Relaxed structures from a DFT study of H on O's site in SiO2 (P3221)

They can include metastable forms and reference structures, such as a clean host or a free molecule. Learned potentials proposed many of the starting structures, and made any amorphous part.

A periodic cell (HO47Si24, net moment 1 μB), relaxed in DD-RSH-CAM:
72
Lattice="-4.9196 -8.521 0 -9.8392 0 0 0 0 -10.8317" pbc="T T T"
Si -11.01 -2.037 -10.81
O -7.136 -6.25 -10.302
O -12.095 -6.044 -10.136
O -9.617 -1.785 -10.087
O -4.698 -1.834 -10.13
O -4.688 -6.882 -9.776
O -9.634 -6.797 -9.781
O -7.155 -2.484 -9.715
O -2.244 -2.502 -9.727
Si -6.15 -6.734 -9.134
Si -11.02 -6.5 -9.055
Si -3.655 -2.305 -9.023
Si -8.543 -2.213 -8.993
O -6.612 -8.136 -8.49
O -11.5 -7.822 -8.318
O -4.111 -3.668 -8.335
O -8.99 -3.566 -8.29
O -10.841 -5.349 -7.973
O -3.58 -1.21 -7.861
O -8.398 -1.077 -7.882
H -5.932 -5.165 -7.579
Si -2.59 -0.12 -7.264
Si -12.434 -8.464 -7.199
Si -9.925 -4.29 -7.228
Si -4.992 -4.17 -7.093
O -8.344 -7.458 -6.6
O -13.375 -7.344 -6.561
O -10.86 -3.227 -6.509
O -5.844 -2.97 -6.498
O -9.007 -5.006 -6.144
O -1.669 -0.752 -6.129
O -4.049 -4.846 -5.992
O -6.609 -0.554 -6.033
Si -8.518 -6.354 -5.46
Si -3.615 -6.258 -5.389
Si -11.025 -2.087 -5.413
Si -6.077 -1.895 -5.359
O -12.03 -6.088 -4.716
O -7.124 -6.092 -4.745
O -9.635 -1.802 -4.697
O -4.693 -1.663 -4.617
O -9.575 -6.808 -4.357
O -4.671 -6.745 -4.299
O -2.261 -2.557 -4.338
O -7.149 -2.442 -4.316
Si -10.96 -6.528 -3.625
Si -6.09 -6.524 -3.613
Si -3.636 -2.272 -3.592
Si -8.554 -2.222 -3.607
O -11.43 -7.866 -2.906
O -6.567 -7.87 -2.912
O -9.002 -3.568 -2.892
O -4.163 -3.62 -2.931
O -10.83 -5.359 -2.547
O -5.998 -5.381 -2.508
O -8.418 -1.072 -2.516
O -3.422 -1.202 -2.446
Si -9.936 -4.268 -1.81
Si -5.075 -4.293 -1.807
Si -7.467 -0.008 -1.819
Si -2.561 -0.043 -1.803
O -8.514 -7.513 -1.2
O -13.303 -7.414 -1.161
O -10.848 -3.177 -1.089
O -5.989 -3.192 -1.111
O -9.032 -4.995 -0.719
O -4.165 -4.977 -0.69
O -6.58 -0.707 -0.695
O -1.633 -0.676 -0.669
Si -8.595 -6.383 -0.081
Si -13.489 -6.324 -0.018
Si -6.105 -2.056 0
